Relaxed structures: LiF

In LiF, a fraction x of the Li atoms was replaced by Ag. Every composition used one cell of 8 atoms with 4 of these sites, and the atoms and the lattice relaxed.

Li3AgF4 (Pm-3m), unstable to distortion according to a learned potential, relaxed in PBEsol (VASP):
{"group": "Pm-3m", "cell": {"a": 4.489}, "sites": [["Ag", "1a", 0, 0, 0], ["F", "1b", 0.5, 0.5, 0.5], ["F", "3d", 0, 0, 0.5], ["Li", "3c", 0, 0.5, 0.5]]}

Li3AgF4 (Pm-3m), unstable to distortion according to a learned potential, relaxed in optB88-vdW (CP2K):
{"group": "Pm-3m", "cell": {"a": 4.543}, "sites": [["Ag", "1a", 0, 0, 0], ["F", "1b", 0.5, 0.5, 0.5], ["F", "3d", 0, 0, 0.5], ["Li", "3c", 0, 0.5, 0.5]]}

LiAgF2 (P4/mmm), relaxed in r2SCAN (VASP):
{"group": "P4/mmm", "cell": {"a": 3.333, "c": 4.695}, "sites": [["Ag", "1a", 0, 0, 0], ["F", "1b", 0, 0, 0.5], ["F", "1c", 0.5, 0.5, 0], ["Li", "1d", 0.5, 0.5, 0.5]]}

LiAgF2 (P4/mmm), relaxed in PBEsol (VASP):
{"group": "P4/mmm", "cell": {"a": 3.326, "c": 4.661}, "sites": [["Ag", "1a", 0, 0, 0], ["F", "1b", 0, 0, 0.5], ["F", "1c", 0.5, 0.5, 0], ["Li", "1d", 0.5, 0.5, 0.5]]}

LiAgF2 (P4/mmm), relaxed in optB88-vdW (CP2K):
{"group": "P4/mmm", "cell": {"a": 3.37, "c": 4.756}, "sites": [["Ag", "1a", 0, 0, 0], ["F", "1b", 0, 0, 0.5], ["F", "1c", 0.5, 0.5, 0], ["Li", "1d", 0.5, 0.5, 0.5]]}

AgF (Fm-3m), relaxed in r2SCAN (VASP):
{"group": "Fm-3m", "cell": {"a": 4.919}, "sites": [["Ag", "4a", 0, 0, 0], ["F", "4b", 0, 0, 0.5]]}

AgF (Fm-3m), relaxed in optB88-vdW (CP2K):
{"group": "Fm-3m", "cell": {"a": 4.98}, "sites": [["Ag", "4a", 0, 0, 0], ["F", "4b", 0, 0, 0.5]]}
